Relaxed structures: GaAlN2

Hydrostatic pressure was applied to GaAlN2. The atoms and the lattice relaxed at each pressure.

GaAlN2 (P-4m2), relaxed in r2SCAN+D3(BJ) (VASP):
{"group": "P-4m2", "cell": {"a": 3.132, "c": 4.408}, "sites": [["Al", "1c", 0.5, 0.5, 0.5], ["Ga", "1a", 0, 0, 0], ["N", "2g", 0, 0.5, 0.2617]]}

GaAlN2 (P-4m2), at 2.5 GPa, relaxed in r2SCAN (VASP):
{"group": "P-4m2", "cell": {"a": 3.128, "c": 4.406}, "sites": [["Al", "1c", 0.5, 0.5, 0.5], ["Ga", "1a", 0, 0, 0], ["N", "2g", 0, 0.5, 0.2617]]}

GaAlN2 (P-4m2), at 2.5 GPa, relaxed in PBEsol (Quantum ESPRESSO):
{"group": "P-4m2", "cell": {"a": 3.131, "c": 4.407}, "sites": [["Al", "1c", 0.5, 0.5, 0.5], ["Ga", "1a", 0, 0, 0], ["N", "2g", 0, 0.5, 0.2604]]}

GaAlN2 (P-4m2), at 2.5 GPa, relaxed in r2SCAN+D3(BJ) (VASP):
{"group": "P-4m2", "cell": {"a": 3.121, "c": 4.39}, "sites": [["Al", "1c", 0.5, 0.5, 0.5], ["Ga", "1a", 0, 0, 0], ["N", "2g", 0, 0.5, 0.2618]]}

GaAlN2 (P-4m2), at 5 GPa, relaxed in r2SCAN (VASP):
{"group": "P-4m2", "cell": {"a": 3.117, "c": 4.389}, "sites": [["Al", "1c", 0.5, 0.5, 0.5], ["Ga", "1a", 0, 0, 0], ["N", "2g", 0, 0.5, 0.2618]]}

GaAlN2 (P-4m2), at 5 GPa, relaxed in PBEsol (Quantum ESPRESSO):
{"group": "P-4m2", "cell": {"a": 3.119, "c": 4.389}, "sites": [["Al", "1c", 0.5, 0.5, 0.5], ["Ga", "1a", 0, 0, 0], ["N", "2g", 0, 0.5, 0.2605]]}

GaAlN2 (P-4m2), at 5 GPa, relaxed in r2SCAN+D3(BJ) (VASP):
{"group": "P-4m2", "cell": {"a": 3.109, "c": 4.373}, "sites": [["Al", "1c", 0.5, 0.5, 0.5], ["Ga", "1a", 0, 0, 0], ["N", "2g", 0, 0.5, 0.2618]]}

GaAlN2 (P-4m2), at 7.5 GPa, relaxed in r2SCAN (VASP):
{"group": "P-4m2", "cell": {"a": 3.106, "c": 4.371}, "sites": [["Al", "1c", 0.5, 0.5, 0.5], ["Ga", "1a", 0, 0, 0], ["N", "2g", 0, 0.5, 0.2618]]}

GaAlN2 (P-4m2), at 7.5 GPa, relaxed in PBEsol (Quantum ESPRESSO):
{"group": "P-4m2", "cell": {"a": 3.107, "c": 4.371}, "sites": [["Al", "1c", 0.5, 0.5, 0.5], ["Ga", "1a", 0, 0, 0], ["N", "2g", 0, 0.5, 0.2605]]}

GaAlN2 (P-4m2), at 7.5 GPa, relaxed in r2SCAN+D3(BJ) (VASP):
{"group": "P-4m2", "cell": {"a": 3.098, "c": 4.357}, "sites": [["Al", "1c", 0.5, 0.5, 0.5], ["Ga", "1a", 0, 0, 0], ["N", "2g", 0, 0.5, 0.2618]]}

GaAlN2 (P-4m2), at 10 GPa, relaxed in r2SCAN (VASP):
{"group": "P-4m2", "cell": {"a": 3.095, "c": 4.355}, "sites": [["Al", "1c", 0.5, 0.5, 0.5], ["Ga", "1a", 0, 0, 0], ["N", "2g", 0, 0.5, 0.2618]]}

GaAlN2 (P-4m2), at 10 GPa, relaxed in PBEsol (Quantum ESPRESSO):
{"group": "P-4m2", "cell": {"a": 3.096, "c": 4.355}, "sites": [["Al", "1c", 0.5, 0.5, 0.5], ["Ga", "1a", 0, 0, 0], ["N", "2g", 0, 0.5, 0.2605]]}

GaAlN2 (P-4m2), at 10 GPa, relaxed in r2SCAN+D3(BJ) (VASP):
{"group": "P-4m2", "cell": {"a": 3.088, "c": 4.343}, "sites": [["Al", "1c", 0.5, 0.5, 0.5], ["Ga", "1a", 0, 0, 0], ["N", "2g", 0, 0.5, 0.2618]]}
